Relaxed structures: Ir2ZnAl

In Ir2ZnAl, a fraction x of the Al atoms was replaced by Ga. Every composition used one cell of 12 atoms with 3 of these sites, and the atoms and the lattice relaxed.

Ir2ZnAl (P4/mmm), relaxed in OFR2 (VASP):
{"group": "P4/mmm", "cell": {"a": 2.987, "c": 5.998}, "sites": [["Al", "1d", 0.5, 0.5, 0.5], ["Ir", "2g", 0, 0, 0.2548], ["Zn", "1c", 0.5, 0.5, 0]]}

Ir2ZnAl (P4/mmm), relaxed in r2SCAN+SOC (our DFT code):
{"group": "P4/mmm", "cell": {"a": 2.991, "c": 6.009}, "sites": [["Al", "1d", 0.5, 0.5, 0.5], ["Ir", "2g", 0, 0, 0.255], ["Zn", "1c", 0.5, 0.5, 0]]}

Ir2ZnAl (P4/mmm), relaxed in HSE06 (our DFT code):
{"group": "P4/mmm", "cell": {"a": 2.987, "c": 6.013}, "sites": [["Al", "1d", 0.5, 0.5, 0.5], ["Ir", "2g", 0, 0, 0.2572], ["Zn", "1c", 0.5, 0.5, 0]]}

Ir6Zn3Al2Ga (Cmmm), relaxed in PBEsol (our DFT code):
{"group": "Cmmm", "cell": {"a": 4.229, "b": 12.688, "c": 5.993}, "sites": [["Al", "4j", 0, 0.1677, 0.5], ["Ga", "2c", 0, 0.5, 0.5], ["Ir", "4k", 0, 0, 0.2541], ["Ir", "8n", 0, 0.3332, 0.2538], ["Zn", "2b", 0, 0.5, 0], ["Zn", "4i", 0, 0.1669, 0]]}

Ir6Zn3Al2Ga (Cmmm), relaxed in OFR2 (VASP):
{"group": "Cmmm", "cell": {"a": 4.231, "b": 12.693, "c": 6.002}, "sites": [["Al", "4j", 0, 0.1678, 0.5], ["Ga", "2c", 0, 0.5, 0.5], ["Ir", "4k", 0, 0, 0.2547], ["Ir", "8n", 0, 0.3333, 0.2544], ["Zn", "2b", 0, 0.5, 0], ["Zn", "4i", 0, 0.1669, 0]]}

Ir6Zn3Al2Ga (Cmmm), relaxed in r2SCAN+SOC (our DFT code):
{"group": "Cmmm", "cell": {"a": 4.238, "b": 12.715, "c": 6.014}, "sites": [["Al", "4j", 0, 0.1677, 0.5], ["Ga", "2c", 0, 0.5, 0.5], ["Ir", "4k", 0, 0, 0.2547], ["Ir", "8n", 0, 0.3331, 0.2545], ["Zn", "2b", 0, 0.5, 0], ["Zn", "4i", 0, 0.1668, 0]]}

Ir6Zn3Al2Ga (Cmmm), relaxed in HSE06 (our DFT code):
{"group": "Cmmm", "cell": {"a": 4.234, "b": 12.705, "c": 6.017}, "sites": [["Al", "4j", 0, 0.1675, 0.5], ["Ga", "2c", 0, 0.5, 0.5], ["Ir", "4k", 0, 0, 0.2564], ["Ir", "8n", 0, 0.3329, 0.2567], ["Zn", "2b", 0, 0.5, 0], ["Zn", "4i", 0, 0.1668, 0]]}

Ir6Zn3AlGa2 (Cmmm), relaxed in PBEsol (our DFT code):
{"group": "Cmmm", "cell": {"a": 4.236, "b": 12.711, "c": 5.997}, "sites": [["Al", "2c", 0, 0.5, 0.5], ["Ga", "4j", 0, 0.1655, 0.5], ["Ir", "4k", 0, 0, 0.2531], ["Ir", "8n", 0, 0.3333, 0.2539], ["Zn", "2b", 0, 0.5, 0], ["Zn", "4i", 0, 0.1665, 0]]}

Ir6Zn3AlGa2 (Cmmm), relaxed in HSE06 (our DFT code):
{"group": "Cmmm", "cell": {"a": 4.244, "b": 12.738, "c": 6.02}, "sites": [["Al", "2c", 0, 0.5, 0.5], ["Ga", "4j", 0, 0.1658, 0.5], ["Ir", "4k", 0, 0, 0.2559], ["Ir", "8n", 0, 0.3337, 0.2561], ["Zn", "2b", 0, 0.5, 0], ["Zn", "4i", 0, 0.1666, 0]]}

Ir2ZnGa (Cmmm), relaxed in r2SCAN (our DFT code):
{"group": "Cmmm", "cell": {"a": 4.256, "b": 4.257, "c": 6.018}, "sites": [["Ga", "2c", 0, 0.5, 0.5], ["Ir", "4k", 0, 0, 0.2542], ["Zn", "2b", 0, 0.5, 0]]}

Ir2ZnGa (Cmmm), relaxed in PBEsol (our DFT code):
{"group": "Cmmm", "cell": {"a": 4.244, "b": 4.245, "c": 5.999}, "sites": [["Ga", "2c", 0, 0.5, 0.5], ["Ir", "4k", 0, 0, 0.2535], ["Zn", "2b", 0, 0.5, 0]]}

Ir2ZnGa (started in Cmmm), relaxed in r2SCAN+SOC (our DFT code):
{"group": "P4/mmm", "cell": {"a": 3.01, "c": 6.02}, "sites": [["Ga", "1d", 0.5, 0.5, 0.5], ["Ir", "2g", 0, 0, 0.2541], ["Zn", "1c", 0.5, 0.5, 0]]}

Ir2ZnGa (Cmmm), relaxed in HSE06 (our DFT code):
{"group": "Cmmm", "cell": {"a": 4.254, "b": 4.257, "c": 6.022}, "sites": [["Ga", "2c", 0, 0.5, 0.5], ["Ir", "4k", 0, 0, 0.2555], ["Zn", "2b", 0, 0.5, 0]]}
